Zn4FeGaO7 (P63/mmc)

The starting structure is that of Zn4InGaO7 (P63/mmc), with In replaced by Fe.

Method
VASP relaxed the atoms and the lattice in PBE+U, with PBE PAW potentials (O, Fe_pv, Zn, Ga_d), a 520 eV cutoff, Gaussian smearing of 0.05 eV, U = 5.3 eV on Fe d and 8×8×1 k-points along the computed cell's own vectors. r2SCAN was run once at that geometry, with no U, from the same starting spins. The spins are collinear and spin–orbit coupling is left out, so no moment has an orbital part. An atom's moment is the part within a sphere round it, so the atoms' moments needn't add up to the cell's. In a test, such moments on V to Ni lay typically 0.2 to 0.4 μB from measured ordered moments. In a test, a search of spin orders like the one below ended with antiparallel spins for three in four known antiferromagnets, and with parallel ones for seven in eight ferromagnets.

Computing times, on virtual CPUs of a shared Intel Xeon server
Method | k-points | Work | Runs | Total CPU time
PBE+U (VASP) | 8×8×1 | 1 cell of 26 atoms, relaxed | 3 | 80 min
r2SCAN (VASP) | 8×8×1 | 1 cell of 26 atoms, fixed geometry | 1 | 89 min
A total includes any relaxation, mostly from another method's geometry, and further runs for band edges, spin states, other properties or references, whose cells and meshes can differ.

The PBE+U formation energy is against the pure elements, each relaxed by the same method but with no U on Fe. It includes the fitted corrections of Wang et al. (2021) that the Materials Project uses: −0.687 eV for each O and −2.256 eV for each Fe. In a test on known compounds, such values lay typically 0.05 eV per atom from measured enthalpies, and over 0.18 in one case of ten. It doesn't show whether the crystal is stable against other compounds.

Results
Net spin moment of the 26-atom cell: PBE+U gives 10.00 μB, r2SCAN gives 10.00 μB
Formation energy: PBE+U gives −1.834 eV/atom
Volume: PBE+U gives 11.79 Å³ per atom

In PBE+U the state given has parallel spins, and a gap at the computed k-points. Its spins started with sizes of 5 μB on Fe. The crystal was first relaxed from a start with parallel spins, and one other pattern of signs was then tried at that geometry. The first state is the one given. The other had antiparallel spins that cancel, and lay within 1 meV per atom of Fe of it, above or below. So small a difference leaves the true order open. The relaxation kept the symmetry of the atoms and their starting spins. Any distortions of under 0.02 Å were then averaged out.

Structure
The crystal is hexagonal, P63/mmc (No. 194), with a = 3.257 Å, c = 33.354 Å. These and the sites are of the conventional cell, and the computed one has 26 atoms.

Element | Site | Position | Spin moment in PBE+U (μB) | Spin moment in r2SCAN (μB)
O | 4f | 2/3, 1/3, 0.0293 | 0.24 | 0.31
O | 4e | 0, 0, 0.1091 | 0.01 | 0.01
O | 4f | 2/3, 1/3, 0.1893 | 0.00 | 0.00
O | 2b | 0, 0, 1/4 | 0.00 | 0.00
Fe | 2a | 0, 0, 0 | 4.32 | 4.17
Zn | 4f | 2/3, 1/3, 0.0889 | 0.01 | 0.01
Zn | 4e | 0, 0, 0.1691 | 0.00 | 0.00
Ga | 2d | 2/3, 1/3, 1/4 | 0.00 | 0.00